Relaxed structures: MgHg4STe4

In MgHg4STe4, every Mg atom was replaced by Be, Zn or Cd. Each began in the structure of MgHg4STe4, and the atoms and the lattice relaxed within its symmetry.

MgHg4STe4 (Imm2), relaxed in SOGGA11 (VASP):
{"group": "Imm2", "cell": {"a": 4.637, "b": 4.669, "c": 33.062}, "sites": [["Hg", "2b", 0, 0.5, 0.0897], ["Hg", "2b", 0, 0.5, 0.3009], ["Hg", "2b", 0, 0.5, 0.6951], ["Hg", "2b", 0, 0.5, 0.9067], ["Mg", "2b", 0, 0.5, 0.5094], ["S", "2a", 0, 0, 0.0456], ["Te", "2a", 0, 0, 0.2477], ["Te", "2a", 0, 0, 0.4594], ["Te", "2a", 0, 0, 0.6421], ["Te", "2a", 0, 0, 0.8535]]}

MgHg4STe4 (Imm2), relaxed in r2SCANh (our DFT code):
{"group": "Imm2", "cell": {"a": 4.535, "b": 4.545, "c": 31.505}, "sites": [["Hg", "2a", 0, 0, 0.0885], ["Hg", "2a", 0, 0, 0.301], ["Hg", "2a", 0, 0, 0.6945], ["Hg", "2a", 0, 0, 0.9074], ["Mg", "2a", 0, 0, 0.5111], ["S", "2b", 0, 0.5, 0.0454], ["Te", "2b", 0, 0.5, 0.2472], ["Te", "2b", 0, 0.5, 0.4602], ["Te", "2b", 0, 0.5, 0.6409], ["Te", "2b", 0, 0.5, 0.8538]]}

MgHg4STe4 (Imm2), relaxed in PBEsol+D3(BJ) (SIESTA):
{"group": "Imm2", "cell": {"a": 4.537, "b": 4.549, "c": 30.717}, "sites": [["Hg", "2a", 0, 0, 0.0912], ["Hg", "2a", 0, 0, 0.3064], ["Hg", "2a", 0, 0, 0.6988], ["Hg", "2a", 0, 0, 0.9139], ["Mg", "2a", 0, 0, 0.4875], ["S", "2b", 0, 0.5, 0.4549], ["Te", "2b", 0, 0.5, 0.0384], ["Te", "2b", 0, 0.5, 0.253], ["Te", "2b", 0, 0.5, 0.6455], ["Te", "2b", 0, 0.5, 0.8603]]}

BeHg4STe4 (Imm2), unstable to distortion according to a learned potential, relaxed in r2SCANh (our DFT code):
{"group": "Imm2", "cell": {"a": 4.35, "b": 4.39, "c": 31.682}, "sites": [["Be", "2b", 0, 0.5, 0.5081], ["Hg", "2b", 0, 0.5, 0.0816], ["Hg", "2b", 0, 0.5, 0.3032], ["Hg", "2b", 0, 0.5, 0.6922], ["Hg", "2b", 0, 0.5, 0.914], ["S", "2a", 0, 0, 0.0368], ["Te", "2a", 0, 0, 0.2481], ["Te", "2a", 0, 0, 0.4699], ["Te", "2a", 0, 0, 0.6373], ["Te", "2a", 0, 0, 0.859]]}

ZnHg4STe4 (Imm2), relaxed in r2SCANh (our DFT code):
{"group": "Imm2", "cell": {"a": 4.46, "b": 4.484, "c": 31.603}, "sites": [["Hg", "2a", 0, 0, 0.0858], ["Hg", "2a", 0, 0, 0.3017], ["Hg", "2a", 0, 0, 0.6935], ["Hg", "2a", 0, 0, 0.9099], ["S", "2b", 0, 0.5, 0.0426], ["Te", "2b", 0, 0.5, 0.2478], ["Te", "2b", 0, 0.5, 0.4641], ["Te", "2b", 0, 0.5, 0.6397], ["Te", "2b", 0, 0.5, 0.856], ["Zn", "2a", 0, 0, 0.5089]]}

CdHg4STe4 (Imm2), relaxed in SOGGA11 (VASP):
{"group": "Imm2", "cell": {"a": 4.684, "b": 4.689, "c": 33.276}, "sites": [["Cd", "2b", 0, 0.5, 0.5083], ["Hg", "2b", 0, 0.5, 0.0924], ["Hg", "2b", 0, 0.5, 0.3002], ["Hg", "2b", 0, 0.5, 0.696], ["Hg", "2b", 0, 0.5, 0.9043], ["S", "2a", 0, 0, 0.0491], ["Te", "2a", 0, 0, 0.2478], ["Te", "2a", 0, 0, 0.456], ["Te", "2a", 0, 0, 0.6439], ["Te", "2a", 0, 0, 0.852]]}

CdHg4STe4 (Imm2), relaxed in r2SCANh (our DFT code):
{"group": "Imm2", "cell": {"a": 4.552, "b": 4.554, "c": 31.837}, "sites": [["Cd", "2a", 0, 0, 0.5096], ["Hg", "2a", 0, 0, 0.0909], ["Hg", "2a", 0, 0, 0.3002], ["Hg", "2a", 0, 0, 0.6951], ["Hg", "2a", 0, 0, 0.9052], ["S", "2b", 0, 0.5, 0.0491], ["Te", "2b", 0, 0.5, 0.2474], ["Te", "2b", 0, 0.5, 0.4574], ["Te", "2b", 0, 0.5, 0.6426], ["Te", "2b", 0, 0.5, 0.8525]]}

CdHg4STe4 (Imm2), relaxed in PBEsol+D3(BJ) (SIESTA):
{"group": "Imm2", "cell": {"a": 4.533, "b": 4.534, "c": 31.298}, "sites": [["Cd", "2b", 0, 0.5, 0.4895], ["Hg", "2b", 0, 0.5, 0.0937], ["Hg", "2b", 0, 0.5, 0.3056], ["Hg", "2b", 0, 0.5, 0.6997], ["Hg", "2b", 0, 0.5, 0.9112], ["S", "2a", 0, 0, 0.4512], ["Te", "2a", 0, 0, 0.0413], ["Te", "2a", 0, 0, 0.2527], ["Te", "2a", 0, 0, 0.6468], ["Te", "2a", 0, 0, 0.8583]]}

CdHg4STe4 (Imm2), held on the lattice of MgHg4STe4, relaxed in r2SCANh (our DFT code):
{"group": "Imm2", "cell": {"a": 4.535, "b": 4.546, "c": 31.5}, "sites": [["Cd", "2a", 0, 0, 0.5097], ["Hg", "2a", 0, 0, 0.0907], ["Hg", "2a", 0, 0, 0.3002], ["Hg", "2a", 0, 0, 0.695], ["Hg", "2a", 0, 0, 0.9052], ["S", "2b", 0, 0.5, 0.0491], ["Te", "2b", 0, 0.5, 0.2474], ["Te", "2b", 0, 0.5, 0.4575], ["Te", "2b", 0, 0.5, 0.6425], ["Te", "2b", 0, 0.5, 0.8526]]}
